Relaxed structures: TaNbAsP

The amount of Se in TaNbAsP was varied, by putting it in place of one P atom in cells of 32 and 16 atoms. In each cell the atoms and the lattice relaxed.

Se substituting for P in TaNbAsP (Pc), 12.5% Se, relaxed in PBE (VASP):
32
Lattice="-2.4255 4.8289 -5.7959 2.41 4.8244 5.7985 7.2496 -0.0132 -5.7957" pbc="T T T"
As 4.842 4.215 -10.628
P 6.023 3.018 -7.739
As 3.637 5.414 -7.735
Nb 7.213 1.816 -5.797
Ta 0.023 4.191 -5.793
Ta 4.853 4.192 -5.786
Nb 7.228 6.625 -5.76
Nb 2.378 6.653 -5.8
P 4.807 1.798 -4.855
P -0.015 6.611 -4.852
As 2.426 4.228 -4.827
As 7.254 4.212 -4.818
P 4.815 6.616 -4.835
Ta 3.652 0.63 -2.896
Nb 1.164 2.996 -2.907
Nb 5.945 2.989 -2.919
Ta -1.174 5.407 -2.916
Ta 3.646 5.454 -2.89
Nb 1.209 7.81 -2.921
Nb 6 7.813 -2.901
Se 8.434 3.014 -1.955
P 3.589 3.018 -1.943
As 1.221 5.417 -1.919
As 6.054 5.408 -1.923
P 3.61 7.853 -1.95
Ta 2.434 4.187 0.021
Nb 4.792 6.652 -0.005
Ta 7.251 4.207 0.059
P 2.402 6.624 0.94
As 4.839 4.229 0.967
Ta 1.23 5.512 2.877
As 3.632 5.414 3.859

Se substituting for P in TaNbAsP (Pc), 25% Se, relaxed in PBE (VASP):
16
Lattice="2.425 -0.003 5.8117 -4.8463 4.8407 -0.004 -4.8421 -4.8366 -0.0007" pbc="T T T"
Nb -4.845 -3.015 0.039
Ta -2.403 -0.632 0.011
Ta -7.259 -0.601 0.053
P -2.439 1.808 0.929
As -4.834 -0.585 0.978
P -7.266 1.809 0.955
As -4.842 4.233 0.956
Ta -3.585 -4.262 2.891
Nb -6.143 -1.833 2.878
Nb -1.191 -1.849 2.888
Ta -3.601 0.694 2.883
Se -3.647 -1.801 3.847
As -6.032 0.593 3.884
As -1.19 0.591 3.851
P -3.651 3.037 3.864
Nb -2.45 1.83 5.795
